Relaxed structures: Y2ScInN4

In Y2ScInN4, every In atom was replaced by Al or Ga. Each began in the structure of Y2ScInN4, and the atoms and the lattice relaxed within its symmetry.

Y2ScAlN4 (R-3m), relaxed in LDA:
{"group": "R-3m", "cell": {"a": 3.225, "c": 31.236}, "sites": [["Al", "3b", 0, 0, 0.5], ["N", "6c", 0, 0, 0.1316], ["N", "6c", 0, 0, 0.3738], ["Sc", "3a", 0, 0, 0], ["Y", "6c", 0, 0, 0.247]]}

Y2ScGaN4 (R-3m), relaxed in LDA:
{"group": "R-3m", "cell": {"a": 3.263, "c": 31.115}, "sites": [["Ga", "3b", 0, 0, 0.5], ["N", "6c", 0, 0, 0.1301], ["N", "6c", 0, 0, 0.3737], ["Sc", "3a", 0, 0, 0], ["Y", "6c", 0, 0, 0.2471]]}

Y2ScGaN4 (R-3m), held on the lattice of Y2ScInN4, relaxed in LDA:
{"group": "R-3m", "cell": {"a": 3.327, "c": 31.882}, "sites": [["Ga", "3b", 0, 0, 0.5], ["N", "6c", 0, 0, 0.1296], ["N", "6c", 0, 0, 0.3739], ["Sc", "3a", 0, 0, 0], ["Y", "6c", 0, 0, 0.2473]]}
